Relaxed structures: USi3

In USi3, one U atom in 8 was replaced by Y or Gd. All runs used one cell of 32 atoms, in which the atoms and the lattice relaxed.

USi3 (Pm-3m), relaxed in PBEsol (our DFT code):
{"group": "Pm-3m", "cell": {"a": 3.985}, "sites": [["Si", "3c", 0, 0.5, 0.5], ["U", "1a", 0, 0, 0]]}

USi3 (Pm-3m), relaxed in optPBE-vdW (VASP):
{"group": "Pm-3m", "cell": {"a": 4.061}, "sites": [["Si", "3c", 0, 0.5, 0.5], ["U", "1a", 0, 0, 0]]}

USi3 (Pm-3m), relaxed in PBEsol+U (our DFT code):
{"group": "Pm-3m", "cell": {"a": 3.985}, "sites": [["Si", "3c", 0, 0.5, 0.5], ["U", "1a", 0, 0, 0]]}

USi3 (Pm-3m), relaxed in HSE06 (our DFT code):
{"group": "Pm-3m", "cell": {"a": 3.988}, "sites": [["Si", "3c", 0, 0.5, 0.5], ["U", "1a", 0, 0, 0]]}

USi3 (Pm-3m), relaxed in HISS (our DFT code):
{"group": "Pm-3m", "cell": {"a": 3.977}, "sites": [["Si", "3c", 0, 0.5, 0.5], ["U", "1a", 0, 0, 0]]}

Y substituting for U in USi3 (Pm-3m), 1 in 8, relaxed in PBEsol (our DFT code):
{"group": "Pm-3m", "cell": {"a": 7.989}, "sites": [["Si", "12i", 0, 0.2512, 0.2512], ["Si", "12j", 0.2504, 0.2504, 0.5], ["U", "1b", 0.5, 0.5, 0.5], ["U", "3c", 0, 0.5, 0.5], ["U", "3d", 0, 0, 0.5], ["Y", "1a", 0, 0, 0]]}

Y substituting for U in USi3 (Pm-3m), 1 in 8, relaxed in optPBE-vdW (VASP):
{"group": "Pm-3m", "cell": {"a": 8.142}, "sites": [["Si", "12i", 0, 0.2511, 0.2511], ["Si", "12j", 0.2504, 0.2504, 0.5], ["U", "1b", 0.5, 0.5, 0.5], ["U", "3c", 0, 0.5, 0.5], ["U", "3d", 0, 0, 0.5], ["Y", "1a", 0, 0, 0]]}

Y substituting for U in USi3 (Pm-3m), 1 in 8, relaxed in PBEsol+U (our DFT code):
{"group": "Pm-3m", "cell": {"a": 7.988}, "sites": [["Si", "12i", 0, 0.2512, 0.2512], ["Si", "12j", 0.2504, 0.2504, 0.5], ["U", "1b", 0.5, 0.5, 0.5], ["U", "3c", 0, 0.5, 0.5], ["U", "3d", 0, 0, 0.5], ["Y", "1a", 0, 0, 0]]}

Y substituting for U in USi3 (Pm-3m), 1 in 8, relaxed in r2SCAN (our DFT code):
{"group": "Pm-3m", "cell": {"a": 8.037}, "sites": [["Si", "12i", 0, 0.2516, 0.2516], ["Si", "12j", 0.2504, 0.2504, 0.5], ["U", "1b", 0.5, 0.5, 0.5], ["U", "3c", 0, 0.5, 0.5], ["U", "3d", 0, 0, 0.5], ["Y", "1a", 0, 0, 0]]}

Y substituting for U in USi3 (Pm-3m), 1 in 8, relaxed in HSE06 (our DFT code):
{"group": "Pm-3m", "cell": {"a": 7.998}, "sites": [["Si", "12i", 0, 0.2514, 0.2514], ["Si", "12j", 0.2502, 0.2502, 0.5], ["U", "1b", 0.5, 0.5, 0.5], ["U", "3c", 0, 0.5, 0.5], ["U", "3d", 0, 0, 0.5], ["Y", "1a", 0, 0, 0]]}

Gd substituting for U in USi3 (Pm-3m), 1 in 8, spin-polarized, relaxed in PBEsol (our DFT code):
{"group": "Pm-3m", "cell": {"a": 7.99}, "sites": [["Gd", "1a", 0, 0, 0], ["Si", "12i", 0, 0.251, 0.251], ["Si", "12j", 0.2504, 0.2504, 0.5], ["U", "1b", 0.5, 0.5, 0.5], ["U", "3c", 0, 0.5, 0.5], ["U", "3d", 0, 0, 0.5]]}

Gd substituting for U in USi3 (Pm-3m), 1 in 8, spin-polarized, relaxed in PBEsol+U (our DFT code):
{"group": "Pm-3m", "cell": {"a": 7.994}, "sites": [["Gd", "1a", 0, 0, 0], ["Si", "12i", 0, 0.2516, 0.2516], ["Si", "12j", 0.2504, 0.2504, 0.5], ["U", "1b", 0.5, 0.5, 0.5], ["U", "3c", 0, 0.5, 0.5], ["U", "3d", 0, 0, 0.5]]}
